AuAg2Sn (I-4m2)

The starting structure is a calculated one from the Alexandria database (agm005653829).

Method
r2SCAN: meta-GGA DFT (our DFT code), gave the structure
PBEsol: plane-wave DFT (our DFT code), relaxed for itself

Computing times, on virtual CPUs of a shared AMD EPYC server
Method | k-points | One run
r2SCAN (our DFT code) | 12×12×12 | 74 s on 1 CPU
PBEsol (our DFT code) | 12×12×12 | 54 s on 1 CPU
mBEEF (VASP) | 12×12×12 | not given
HSE06 (our DFT code) | 10×10×10 | 79 s on 8 CPUs
HISS+SOC (our DFT code) | 10×10×10 | 6.7 min on 16 CPUs
One run is the wall time to compute the 4-atom cell from scratch, at fixed geometry with those k-points, plus any analysis of its bands, orbitals and charges, which differs between methods.

The plasma energy is the unscreened one, from the bands' slopes on the Fermi surface, which was sampled on a fine grid of its own, and not on the k-mesh. It is not the plasmon's energy, which is shifted by transitions between bands. Among metals that have been measured, Drude fits to optical data mostly come within 10% of such values for simple and noble metals. They are up to about 40% lower for transition metals and their compounds, and lower still for strongly correlated ones. The mean over directions is a root mean square. Spin-orbit coupling can matter with Au: in tests on metals with 5d elements, it lowered the plasma energy by 5% typically and 17% at most. The resistivity is only the part that phonons cause in a perfect, ordered crystal, by the Boltzmann equation with harmonic phonons and no thermal expansion. In tests, half of 74 compounds measured 1.1 to 2 times r2SCAN's value, or 1.2 to 2.1 times PBEsol's, in part from their defects. A quarter measured more, carbides often several times as much, and a few about a third less than was computed. Spin-orbit coupling is left out, and can matter with Au: in tests with Ta, W, Re, Ir and Pt, leaving it out put the resistivity 4 to 36% low. The mean over directions is the inverse of the mean conductivity, and is near a polycrystal's value.

Structure
data_AuAg2Sn
_symmetry_space_group_name_H-M 'I-4m2'
_symmetry_Int_Tables_number 119
_cell_length_a 4.371
_cell_length_b 4.371
_cell_length_c 7.93
_cell_angle_alpha 90
_cell_angle_beta 90
_cell_angle_gamma 90
loop_
_atom_site_label
_atom_site_fract_x
_atom_site_fract_y
_atom_site_fract_z
Ag1 0 0 0
Ag2 0.5 0 0.25
Sn1 0 0.5 0.25
Au1 0 0 0.5

Stability
At 0 K, r2SCAN finds no imaginary vibration in a supercell of 256 atoms.

Properties
Property | r2SCAN | PBEsol
Formation energy (eV/atom) | −0.013 | −0.074
Volume per atom (Å³) | 18.94 | 18.28
Resistivity from phonons at 300 K (mean over directions), in μΩ cm | 11.7 | 10.4
Drude plasma energy (mean over directions), in eV | 6.24 | 6.22

It has no band gap in r2SCAN. It has none in HSE06 or HISS+SOC either.